Orthorhombic Cu4Bi4Hf2O8Se3S from first principles

Cu4Bi4Hf2O8Se3S was modelled from Cu2Bi2HfO4Se2 (I4/mmm) by replacing 25% of the Se by S in an ordered pattern.

r2SCAN: meta-GGA DFT (VASP), gave the structure
HSE06: hybrid DFT (VASP), at the r2SCAN geometry
PBEsol: plane-wave DFT (GPAW), relaxed for itself

Computing times, on virtual CPUs of a shared AMD EPYC server
Method | k-points | One run
r2SCAN (VASP) | 4×4×4 | not given
PBEsol (GPAW) | 4×4×4 | 11 min on 8 CPUs
HSE06 (VASP) | 2×2×2 | not given
One run is the wall time to compute the 22-atom cell from scratch, at fixed geometry with those k-points, plus any analysis of its bands, orbitals and charges, which differs between methods.

A machine-learned potential finds that this structure, once disturbed, distorts and gains at least 12 meV per atom. Spin-orbit coupling is left out of the properties listed below, though the crystal holds Bi. The formation energy's elemental references include the S8 molecule.

data_Cu4Bi4Hf2O8Se3S
_symmetry_space_group_name_H-M 'Amm2'
_symmetry_Int_Tables_number 38
_cell_length_a 5.298
_cell_length_b 5.297
_cell_length_c 23.648
_cell_angle_alpha 90
_cell_angle_beta 90
_cell_angle_gamma 90
loop_
_atom_site_label
_atom_site_fract_x
_atom_site_fract_y
_atom_site_fract_z
O1 0.2495 0.2505 0.4472
O2 0.2501 0.2502 0.0509
Cu1 0.2443 0.2555 0.2526
S1 0 0 0.8164
Se1 0.5 0 0.3187
Se2 0.5 0 0.682
Se3 0 0 0.1819
Hf1 0 0 0.9996
Hf2 0.5 0 0.4998
Bi1 0 0 0.6075
Bi2 0.5 0 0.108
Bi3 0.5 0 0.8915
Bi4 0 0 0.3915

At 0 K, the machine-learned potential SevenNet-l3i5 finds it unstable, with imaginary vibration at the zone centre (down to 120i cm⁻¹).

Band gap (eV): r2SCAN gives 0.73, HSE06 gives 1.29, PBEsol gives 0.40
Formation energy (eV/atom): r2SCAN gives −1.551, PBEsol gives −1.437
Volume per atom (Å³): r2SCAN gives 15.08, PBEsol gives 14.82
Harmonic-mean electron mass (m_e): r2SCAN gives 0.234

In r2SCAN the gap is indirect; the valence edge is mainly Cu d and Se p.